Relaxed structures: MgGeP2

In MgGeP2, a fraction x of the P atoms was replaced by As. Every composition used one cell of 8 atoms with 4 of these sites, and the atoms and the lattice relaxed.

MgGeP2 (I-42d), relaxed in LDA (Quantum ESPRESSO):
{"group": "I-42d", "cell": {"a": 5.713, "c": 10.484}, "sites": [["Ge", "4b", 0, 0, 0.5], ["Mg", "4a", 0, 0, 0], ["P", "8d", 0.2209, 0.75, 0.625]]}

Mg2Ge2AsP3 (C2), relaxed in LDA (SIESTA):
{"group": "C2", "cell": {"a": 12.166, "b": 5.768, "c": 5.821, "beta": 118.06}, "sites": [["As", "2b", 0, 0.8538, 0.5], ["Ge", "4c", 0.1264, 0.6196, 0.8818], ["Mg", "4c", 0.1296, 0.1317, 0.372], ["P", "2a", 0, 0.3987, 0], ["P", "4c", 0.2496, 0.3724, 0.7793]]}

MgGeAsP (I212121), relaxed in r2SCAN (VASP):
{"group": "I2_12_12_1", "cell": {"a": 5.811, "b": 5.892, "c": 10.868}, "sites": [["As", "4a", 0.2296, 0.5, 0.25], ["Ge", "4c", 0, 0.25, 0.1219], ["Mg", "4c", 0, 0.25, 0.6167], ["P", "4b", 0.25, 0.0336, 0]]}

Mg2Ge2As3P (C2), relaxed in LDA (SIESTA):
{"group": "C2", "cell": {"a": 12.402, "b": 5.923, "c": 5.868, "beta": 117.7}, "sites": [["As", "2a", 0, 0.151, 0], ["As", "4c", 0.2498, 0.6275, 0.2695], ["Ge", "4c", 0.1236, 0.3806, 0.379], ["Mg", "4c", 0.1205, 0.8681, 0.8627], ["P", "2b", 0, 0.5966, 0.5]]}

MgGeAs2 (I-42d), relaxed in LDA (Quantum ESPRESSO):
{"group": "I-42d", "cell": {"a": 5.911, "c": 10.978}, "sites": [["As", "8d", 0.2263, 0.75, 0.625], ["Ge", "4b", 0, 0, 0.5], ["Mg", "4a", 0, 0, 0]]}
